Relaxed structures: IrCu

Films of IrCu with (11-20) faces were cut to different thicknesses. Each has the bulk's composition, and bare surfaces. The in-plane lattice was held at the bulk's, and all atoms relaxed.

The (11-20) surface of IrCu (P-6m2), 4.0 Å film, relaxed in PBEsol (VASP):
6
Lattice="4.2753 0 0 0 4.5981 0 0 0 15.6526" pbc="T T F"
Ir 0 0.667 6.612
Cu 2.138 3.925 6.598
Cu 2.138 1.638 7.826
Ir 0 2.974 7.826
Ir 0 0.667 9.041
Cu 2.138 3.925 9.055

The (11-20) surface of IrCu (P-6m2), 5.3 Å film, relaxed in PBEsol (VASP):
8
Lattice="4.2753 0 0 0 4.5981 0 0 0 16.9789" pbc="T T F"
Cu 2.138 3.936 6.588
Ir 0 0.678 6.74
Ir 0 2.986 7.619
Cu 2.138 1.596 7.816
Cu 2.138 3.895 9.163
Ir 0 0.687 9.36
Ir 0 2.977 10.239
Cu 2.138 1.637 10.391

The (11-20) surface of IrCu (P-6m2), 6.6 Å film, relaxed in PBEsol (VASP):
10
Lattice="4.2753 0 0 0 4.5981 0 0 0 18.3051" pbc="T T F"
Ir 0 0.674 6.632
Cu 2.138 3.906 6.62
Cu 2.138 1.596 7.777
Ir 0 3.015 7.751
Ir 0 0.786 9.153
Cu 2.138 3.821 9.153
Cu 2.138 1.596 10.528
Ir 0 3.015 10.555
Ir 0 0.674 11.673
Cu 2.138 3.906 11.686

The (11-20) surface of IrCu (P-6m2), 8.0 Å film, relaxed in PBEsol (VASP):
12
Lattice="4.2753 0 0 0 4.5981 0 0 0 19.6314" pbc="T T F"
Ir 0 0.7 6.609
Cu 2.138 3.94 6.694
Cu 2.138 1.617 7.753
Ir 0 3.02 7.817
Ir 0 0.731 9.119
Cu 2.138 3.786 9.242
Cu 2.138 1.487 10.389
Ir 0 3.03 10.512
Ir 0 0.721 11.814
Cu 2.138 3.916 11.878
Cu 2.138 1.641 12.938
Ir 0 2.999 13.023
